Relaxed structures: La2Pd4InAl3

One point defect at a time was put into La2Pd4InAl3: Pd-on-Al antisite (4-fold site); Al vacancy (5-fold site); In-on-La antisite. The perfect cell has 30 atoms. Its lattice was held, and the atoms relaxed.

A neutral Pd-on-Al antisite (4-fold site) in La2Pd4InAl3 (C222), 30-atom cell, relaxed in r2SCAN:
{"group": "C222", "cell": {"a": 6.523, "b": 18.593, "c": 10.128}, "sites": [["Al", "4h", 0, 0.331, 0.5], ["Al", "4k", 0.25, 0.25, 0.1194], ["Al", "8l", 0.2478, 0.4156, 0.8925], ["In", "2c", 0, 0.5, 0.5], ["In", "4h", 0, 0.1596, 0.5], ["La", "4k", 0.25, 0.25, 0.7581], ["La", "8l", 0.2435, 0.0799, 0.2467], ["Pd", "2a", 0, 0, 0], ["Pd", "2b", 0, 0.5, 0], ["Pd", "2d", 0, 0, 0.5], ["Pd", "4g", 0, 0.1682, 0], ["Pd", "4g", 0, 0.3309, 0], ["Pd", "4k", 0.25, 0.25, 0.3651], ["Pd", "8l", 0.2286, 0.4114, 0.6506]]}

A neutral Pd-on-Al antisite (4-fold site) in La2Pd4InAl3 (C222), 30-atom cell, relaxed in PBEsol:
{"group": "C222", "cell": {"a": 6.474, "b": 18.375, "c": 10.072}, "sites": [["Al", "4h", 0, 0.3314, 0.5], ["Al", "4k", 0.25, 0.25, 0.1221], ["Al", "8l", 0.2477, 0.4153, 0.8916], ["In", "2c", 0, 0.5, 0.5], ["In", "4h", 0, 0.1589, 0.5], ["La", "4k", 0.25, 0.25, 0.7573], ["La", "8l", 0.2429, 0.0795, 0.2464], ["Pd", "2a", 0, 0, 0], ["Pd", "2b", 0, 0.5, 0], ["Pd", "2d", 0, 0, 0.5], ["Pd", "4g", 0, 0.1686, 0], ["Pd", "4g", 0, 0.3304, 0], ["Pd", "4k", 0.25, 0.25, 0.3667], ["Pd", "8l", 0.2288, 0.4119, 0.6505]]}

A neutral Al vacancy (5-fold site) in La2Pd4InAl3 (C222), 30-atom cell, relaxed in r2SCAN:
29
Lattice="-4.6126 -4.6126 0 -4.2671 8.8798 0 0 0 -10.1281" pbc="T T T"
Al -6.631 4.325 -9.14
Al -2.237 -0.043 -9.005
Al -2.145 4.426 -9.005
La -4.325 6.631 -7.825
La -4.406 -2.377 -7.721
La -4.589 2.147 -7.721
Pd -6.735 -0.126 -6.509
Pd -2.26 -0.104 -6.509
Pd -6.631 4.325 -6.483
Al -4.497 -0.115 -5.07
Al -0.032 0.035 -5.114
In -2.191 2.191 -5.095
Al -4.35 4.347 -5.114
In -7.036 2.053 -4.9
In -6.227 6.597 -4.9
Pd -4.454 -2.388 -3.673
Pd -4.541 2.158 -3.673
La -6.631 4.325 -2.465
Pd -4.325 6.631 -2.504
La -2.266 -0.006 -2.419
La -2.116 4.388 -2.419
Al -4.462 -2.438 -1.087
Al -4.533 2.208 -1.087
Pd -6.93 2.037 -0.208
Pd -4.344 4.596 -0.214
Pd -6.332 6.612 -0.208
Pd -4.306 8.666 -0.214
Pd -4.497 -0.115 -0.042
Pd -2.191 2.191 -0.045

A neutral Al vacancy (5-fold site) in La2Pd4InAl3 (C222), 30-atom cell, relaxed in PBEsol:
29
Lattice="-4.578 -4.578 0 -4.2076 8.7856 0 0 0 -10.0722" pbc="T T T"
Al -6.558 4.269 -9.09
Al -2.208 -0.045 -8.941
Al -2.123 4.376 -8.941
La -4.269 6.558 -7.775
La -4.369 -2.363 -7.683
La -4.541 2.116 -7.683
Pd -6.672 -0.131 -6.463
Pd -2.237 -0.116 -6.463
Pd -6.558 4.269 -6.459
Al -0.024 0.042 -5.08
In -2.166 2.166 -5.065
Al -4.307 4.289 -5.08
Al -4.455 -0.123 -5.043
In -6.968 2.026 -4.858
In -6.149 6.513 -4.858
Pd -4.416 -2.368 -3.65
Pd -4.493 2.121 -3.65
Pd -4.269 6.558 -2.474
La -2.245 -0.009 -2.406
La -6.558 4.269 -2.449
La -2.086 4.34 -2.406
Al -4.425 -2.43 -1.088
Al -4.484 2.183 -1.088
Pd -6.865 1.993 -0.224
Pd -4.29 4.571 -0.238
Pd -6.252 6.546 -0.224
Pd -4.248 8.546 -0.238
Pd -4.455 -0.123 -0.04
Pd -2.166 2.166 -0.049

A neutral In-on-La antisite in La2Pd4InAl3 (C222), 30-atom cell, relaxed in r2SCAN:
30
Lattice="-4.6126 -4.6126 0 -4.2671 8.8798 0 0 0 -10.1281" pbc="T T T"
Pd -6.735 2.074 -10.066
Pd -4.383 4.427 -10.064
Pd -6.527 6.575 -10.066
Pd -4.266 8.835 -10.064
Al -2.245 -0.055 -8.971
Al -6.631 4.325 -8.955
Al -2.137 4.438 -8.971
In -4.325 6.631 -7.788
La -4.559 -2.338 -7.696
La -4.436 2.108 -7.696
Pd -2.12 -0.142 -6.533
Pd -6.631 4.325 -6.481
Pd -2.262 4.525 -6.533
In -2.191 2.191 -5.162
Al -4.497 -0.115 -5.143
Al -8.856 4.274 -5.054
Al -4.406 4.376 -5.054
In -6.686 2.091 -5.045
In -6.576 6.558 -5.045
Pd -4.592 -2.329 -3.629
Pd -4.403 2.098 -3.629
Pd -4.325 6.631 -3.622
La -2.239 -0.044 -2.461
La -2.143 4.426 -2.461
La -6.631 4.325 -2.422
Al -4.325 6.631 -1.168
Al -4.506 -2.409 -1.126
Al -4.489 2.179 -1.126
Pd -4.497 -0.115 -0.006
Pd -2.191 2.191 -0.01

A neutral In-on-La antisite in La2Pd4InAl3 (C222), 30-atom cell, relaxed in PBEsol:
30
Lattice="-4.578 -4.578 0 -4.2076 8.7856 0 0 0 -10.0722" pbc="T T T"
Pd -6.669 2.029 -10.017
Pd -4.321 4.381 -10.012
Pd -6.448 6.509 -10.017
Pd -4.218 8.735 -10.012
Al -6.671 -0.2 -8.901
Al -2.238 -0.047 -8.901
Al -6.558 4.269 -8.914
La -4.512 -2.336 -7.658
La -4.397 2.089 -7.658
In -4.269 6.558 -7.717
Pd -2.099 -0.157 -6.484
Pd -6.558 4.269 -6.457
Pd -2.232 4.488 -6.484
In -2.166 2.166 -5.15
Al -4.455 -0.123 -5.126
In -6.604 2.067 -5.005
Al -8.759 4.215 -5.019
Al -4.358 4.323 -5.019
In -6.513 6.471 -5.005
Pd -4.567 -2.313 -3.607
Pd -4.342 2.066 -3.607
Pd -4.269 6.558 -3.612
La -2.219 -0.05 -2.452
La -2.112 4.381 -2.452
La -6.558 4.269 -2.403
Al -4.269 6.558 -1.183
Al -4.468 -2.397 -1.129
Al -4.441 2.15 -1.129
Pd -4.455 -0.123 -0.012
Pd -2.166 2.166 -0.013
